Relaxed structures: Fe3Co2

Films of Fe3Co2 with (001) faces were cut to different thicknesses. Each has the bulk's composition, and bare surfaces. The in-plane lattice was held at the bulk's, and all atoms relaxed.

The (001) surface of Fe3Co2 (I4/mmm), 7.0 Å film, spin-polarized, relaxed in PBEsol:
5
Lattice="2.7975 0 0 0 2.7975 0 0 0 18.6129" pbc="T T F"
Fe 1.399 1.399 6.542
Co 0 0 7.886
Fe 1.399 1.399 9.306
Co 0 0 10.727
Fe 1.399 1.399 12.071

The (001) surface of Fe3Co2 (I4/mmm), 14.1 Å film, spin-polarized, relaxed in PBEsol:
10
Lattice="2.7975 0 0 0 2.7975 0 0 0 25.6533" pbc="T T F"
Fe 1.399 1.399 6.558
Co 0 0 7.892
Fe 1.399 1.399 9.326
Co 0 0 10.702
Fe 1.399 1.399 12.127
Fe 0 0 13.527
Co 1.399 1.399 14.951
Fe 0 0 16.328
Co 1.399 1.399 17.761
Fe 0 0 19.095

The (001) surface of Fe3Co2 (I4/mmm), 21.1 Å film, spin-polarized, relaxed in PBEsol:
15
Lattice="2.7975 0 0 0 2.7975 0 0 0 32.6938" pbc="T T F"
Fe 1.399 1.399 6.549
Co 0 0 7.888
Fe 1.399 1.399 9.316
Co 0 0 10.704
Fe 1.399 1.399 12.12
Fe 0 0 13.54
Co 1.399 1.399 14.949
Fe 0 0 16.347
Co 1.399 1.399 17.745
Fe 0 0 19.154
Fe 1.399 1.399 20.574
Co 0 0 21.99
Fe 1.399 1.399 23.378
Co 0 0 24.806
Fe 1.399 1.399 26.145
